Relaxed structures: TaMo3Se4Te4

One point defect at a time was put into TaMo3Se4Te4: Mo vacancy (site 1 of 3); Te-on-Mo antisite (site 3 of 3); O interstitial. The perfect cell has 24 atoms. Its lattice was held, and the atoms relaxed.

TaMo3Se4Te4 (Cm), relaxed in r2SCAN+rVV10:
{"group": "Cm", "cell": {"a": 27.943, "b": 3.456, "c": 5.989, "beta": 102.05}, "sites": [["Mo", "2a", 0.1275, 0, 0.788], ["Mo", "2a", 0.3694, 0.5, 0.2031], ["Mo", "2a", 0.3696, 0, 0.7049], ["Se", "2a", 0.0677, 0, 0.4028], ["Se", "2a", 0.185, 0.5, 0.0145], ["Se", "2a", 0.3113, 0, 0.9809], ["Se", "2a", 0.3117, 0.5, 0.4805], ["Ta", "2a", 0.1271, 0.5, 0.2983], ["Te", "2a", 0.0594, 0.5, 0.8888], ["Te", "2a", 0.1975, 0, 0.532], ["Te", "2a", 0.4368, 0.5, 0.6018], ["Te", "2a", 0.4371, 0, 0.1043]]}

TaMo3Se4Te4 (Cm), relaxed in rVV10:
{"group": "Cm", "cell": {"a": 28.085, "b": 3.506, "c": 6.08, "beta": 102.16}, "sites": [["Mo", "2a", 0.1305, 0.5, 0.2951], ["Mo", "2a", 0.1307, 0, 0.7972], ["Mo", "2a", 0.3724, 0.5, 0.2108], ["Se", "2a", 0.1891, 0, 0.5204], ["Se", "2a", 0.1896, 0.5, 0.0199], ["Se", "2a", 0.314, 0, 0.9842], ["Se", "2a", 0.433, 0.5, 0.5977], ["Ta", "2a", 0.373, 0, 0.703], ["Te", "2a", 0.062, 0.5, 0.8949], ["Te", "2a", 0.0624, 0, 0.3978], ["Te", "2a", 0.3017, 0.5, 0.4671], ["Te", "2a", 0.4415, 0, 0.1118]]}

A neutral Mo vacancy (site 1 of 3) in TaMo3Se4Te4 (Cm), 24-atom cell, relaxed in r2SCAN+rVV10:
23
Lattice="0 6.912 0 1.2282 -3.456 -5.8618 -13.9714 -1.728 0.0536" pbc="T T T"
Se -7.506 0.026 -5.678
Se -8.017 -3.444 -5.353
Te -0.541 -1.724 -5.221
Te -0.534 1.698 -5.216
Mo -2.562 3.442 -4.701
Mo -2.564 -0.013 -4.577
Mo -9.452 0.007 -4.049
Te -11.327 -1.844 -3.561
Te -11.354 1.816 -3.514
Te -4.891 -0.012 -3.123
Te -4.8 3.443 -3.129
Se -8.077 -1.549 -2.576
Se -8.098 1.585 -2.577
Se -1.333 -0.016 -2.352
Se -1.453 3.448 -2.391
Ta -3.175 1.636 -1.744
Ta -3.178 5.253 -1.743
Te -12.268 0.026 -1.165
Mo -10.015 -1.618 -1.125
Mo -10.015 1.663 -1.094
Te -12.018 3.483 -0.557
Se -5.14 1.743 -0.081
Se -5.141 5.143 -0.079

A neutral Mo vacancy (site 1 of 3) in TaMo3Se4Te4 (Cm), 24-atom cell, relaxed in rVV10:
23
Lattice="0 7.0116 0 1.2459 -3.5058 -5.9507 -14.0421 -1.7529 0.0818" pbc="T T T"
Se -7.501 0.031 -5.741
Se -8.003 -3.493 -5.412
Te -0.508 -1.753 -5.294
Te -0.501 1.725 -5.293
Mo -2.574 3.489 -4.772
Mo -2.572 -0.013 -4.662
Mo -9.482 0.006 -4.093
Te -11.384 -1.883 -3.606
Te -11.425 1.835 -3.539
Te -4.926 -0.011 -3.173
Te -4.849 3.492 -3.174
Se -8.086 -1.58 -2.599
Se -8.118 1.626 -2.602
Se -1.33 -0.017 -2.39
Se -1.441 3.498 -2.421
Ta -3.195 1.668 -1.751
Ta -3.2 5.321 -1.755
Mo -10.055 -1.638 -1.122
Te -12.352 0.026 -1.108
Mo -10.058 1.69 -1.079
Te -12.095 3.538 -0.544
Se -5.201 1.764 -0.082
Se -5.201 5.22 -0.081

A neutral Te-on-Mo antisite (site 3 of 3) in TaMo3Se4Te4 (Cm), 24-atom cell, relaxed in r2SCAN+rVV10:
24
Lattice="0 6.912 0 1.2282 -3.456 -5.8618 -13.9714 -1.728 0.0536" pbc="T T T"
Se -7.461 -3.438 -5.704
Se -7.466 0 -5.701
Te -0.237 1.43 -5.286
Te -0.47 -1.523 -5.249
Mo -2.614 0.139 -4.733
Te -2.777 2.919 -4.53
Mo -9.437 -3.45 -4.084
Mo -9.446 0.012 -4.086
Te -11.443 1.739 -3.476
Te -11.422 -1.725 -3.446
Te -4.801 0.036 -3.08
Te -5.069 3.516 -2.938
Se -8.101 -1.711 -2.776
Se -8.097 1.731 -2.774
Se -1.477 0.041 -2.35
Se -1.362 3.611 -2.333
Ta -3.182 1.858 -1.715
Ta -3.216 5.179 -1.581
Mo -10.038 -1.716 -1.127
Mo -10.053 1.736 -1.144
Te -12.061 0.008 -0.554
Te -12.05 3.471 -0.561
Se -5.489 5.001 -0.346
Se -5.15 1.871 -0.126

A neutral Te-on-Mo antisite (site 3 of 3) in TaMo3Se4Te4 (Cm), 24-atom cell, relaxed in rVV10:
24
Lattice="0 7.0116 0 1.2459 -3.5058 -5.9507 -14.0421 -1.7529 0.0818" pbc="T T T"
Se -7.46 -3.487 -5.768
Se -7.469 -0.003 -5.763
Te -0.182 1.461 -5.352
Te -0.451 -1.571 -5.317
Mo -2.614 0.15 -4.822
Te -2.773 2.967 -4.611
Mo -9.474 -3.502 -4.127
Mo -9.485 0.011 -4.129
Te -11.489 -1.754 -3.471
Te -11.516 1.763 -3.507
Te -4.831 0.036 -3.125
Te -5.122 3.568 -2.977
Se -8.118 -1.735 -2.799
Se -8.111 1.752 -2.795
Se -1.468 0.043 -2.385
Se -1.34 3.673 -2.341
Ta -3.194 1.892 -1.732
Ta -3.239 5.252 -1.573
Mo -10.079 -1.74 -1.119
Mo -10.098 1.759 -1.14
Te -12.127 3.521 -0.553
Te -12.142 0.005 -0.544
Se -5.568 5.069 -0.354
Se -5.203 1.903 -0.125

A neutral O interstitial in TaMo3Se4Te4 (Cm), 24-atom cell, relaxed in r2SCAN+rVV10:
25
Lattice="0 6.912 0 1.2282 -3.456 -5.8618 -13.9714 -1.728 0.0536" pbc="T T T"
Se -7.421 -3.457 -5.785
Se -7.416 0.002 -5.785
Te -0.453 -1.822 -5.215
Te -0.453 1.821 -5.215
Mo -2.527 0 -4.689
Mo -2.537 3.455 -4.571
Mo -9.386 -3.456 -4.158
Mo -9.382 0 -4.157
Te -11.387 -1.727 -3.55
Te -11.385 1.728 -3.543
Te -4.779 0 -3.165
Te -4.931 3.456 -3.236
Se -8.044 -1.729 -2.846
Se -8.044 1.729 -2.845
Se -1.118 3.455 -2.457
Se -1.315 0 -2.427
Ta -3.077 1.792 -1.869
Ta -3.077 5.119 -1.869
Mo -10 -1.728 -1.217
Mo -9.999 1.729 -1.213
O -3.291 3.456 -0.808
Te -12.011 0 -0.627
Te -12.011 3.457 -0.626
Se -5.126 1.622 -0.088
Se -5.126 5.29 -0.088

A neutral O interstitial in TaMo3Se4Te4 (Cm), 24-atom cell, relaxed in rVV10:
25
Lattice="0 7.0116 0 1.2459 -3.5058 -5.9507 -14.0421 -1.7529 0.0818" pbc="T T T"
Se -7.423 -3.507 -5.849
Se -7.417 0.002 -5.849
Te -0.416 -1.843 -5.294
Te -0.417 1.843 -5.294
Mo -2.537 -0.001 -4.749
Mo -2.548 3.507 -4.645
Mo -9.422 -3.505 -4.199
Mo -9.418 0 -4.198
Te -11.459 -1.752 -3.58
Te -11.456 1.753 -3.574
Te -4.962 3.505 -3.284
Te -4.828 0 -3.21
Se -8.06 -1.754 -2.864
Se -8.059 1.755 -2.863
Se -1.289 0 -2.457
Se -1.113 3.505 -2.495
Ta -3.089 1.798 -1.883
Ta -3.089 5.213 -1.884
Mo -10.045 -1.753 -1.21
Mo -10.043 1.754 -1.207
O -3.309 3.505 -0.812
Te -12.093 0.001 -0.615
Te -12.093 3.506 -0.614
Se -5.175 1.651 -0.09
Se -5.174 5.36 -0.089
